Relaxed structures: Ti3CuAl2

In Ti3CuAl2, every Ti atom was replaced by Mo, Ag or Ta. Each began in the structure of Ti3CuAl2, and the atoms and the lattice relaxed within its symmetry.

Ti3CuAl2 (Pm), relaxed in r2SCAN:
{"group": "Pm", "cell": {"a": 4.725, "b": 2.922, "c": 6.833, "beta": 97.09}, "sites": [["Al", "1b", 0.4935, 0.5, 0.9826], ["Al", "1b", 0.7989, 0.5, 0.659], ["Cu", "1a", 0.3005, 0, 0.6805], ["Ti", "1a", 0.0084, 0, 0.0105], ["Ti", "1a", 0.6868, 0, 0.3155], ["Ti", "1b", 0.2119, 0.5, 0.3519]]}

Mo3CuAl2 (started in Amm2), relaxed in r2SCAN (doubtful: it relaxed to a cell whose proportions differ from the given one's by over 8%):
{"group": "Pm", "cell": {"a": 4.149, "b": 3.299, "c": 6.749, "beta": 107.89}, "sites": [["Al", "1b", 0.5007, 0.5, 0.0015], ["Al", "1b", 0.8339, 0.5, 0.6679], ["Cu", "1a", 0.3348, 0, 0.6694], ["Mo", "1a", 0.6746, 0, 0.3492], ["Mo", "1a", 0.9944, 0, 0.9891], ["Mo", "1b", 0.1617, 0.5, 0.3229]]}

Ag3CuAl2 (Pm), relaxed in r2SCAN:
{"group": "Pm", "cell": {"a": 4.218, "b": 3.504, "c": 6.602, "beta": 107.89}, "sites": [["Ag", "1a", 0.0074, 0, 0.0133], ["Ag", "1a", 0.3401, 0, 0.679], ["Ag", "1b", 0.8198, 0.5, 0.638], ["Al", "1b", 0.1691, 0.5, 0.3406], ["Al", "1b", 0.5105, 0.5, 0.0167], ["Cu", "1a", 0.653, 0, 0.3123]]}

Ta3CuAl2 (Pm), relaxed in r2SCAN:
{"group": "Pm", "cell": {"a": 4.935, "b": 2.894, "c": 6.892, "beta": 92.22}, "sites": [["Al", "1b", 0.489, 0.5, 0.9894], ["Al", "1b", 0.8072, 0.5, 0.6615], ["Cu", "1a", 0.3484, 0, 0.6839], ["Ta", "1a", 0.6755, 0, 0.325], ["Ta", "1a", 0.9943, 0, 0.9911], ["Ta", "1b", 0.1855, 0.5, 0.3492]]}

Mo3CuAl2 (Pm), held on the lattice of Ti3CuAl2, relaxed in PBEsol:
{"group": "Pm", "cell": {"a": 4.683, "b": 2.907, "c": 6.797, "beta": 97.22}, "sites": [["Al", "1b", 0.5114, 0.5, 0.998], ["Al", "1b", 0.8435, 0.5, 0.6658], ["Cu", "1a", 0.353, 0, 0.6739], ["Mo", "1a", 0.0145, 0, 0.0012], ["Mo", "1a", 0.6404, 0, 0.3378], ["Mo", "1b", 0.1372, 0.5, 0.3232]]}

Mo3CuAl2 (Pm), held on the lattice of Ti3CuAl2, relaxed in r2SCAN:
{"group": "Pm", "cell": {"a": 4.725, "b": 2.922, "c": 6.832, "beta": 97.07}, "sites": [["Al", "1b", 0.5164, 0.5, 0.999], ["Al", "1b", 0.8387, 0.5, 0.666], ["Cu", "1a", 0.3502, 0, 0.6743], ["Mo", "1a", 0.0191, 0, 0.0012], ["Mo", "1a", 0.6396, 0, 0.3379], ["Mo", "1b", 0.1359, 0.5, 0.3216]]}
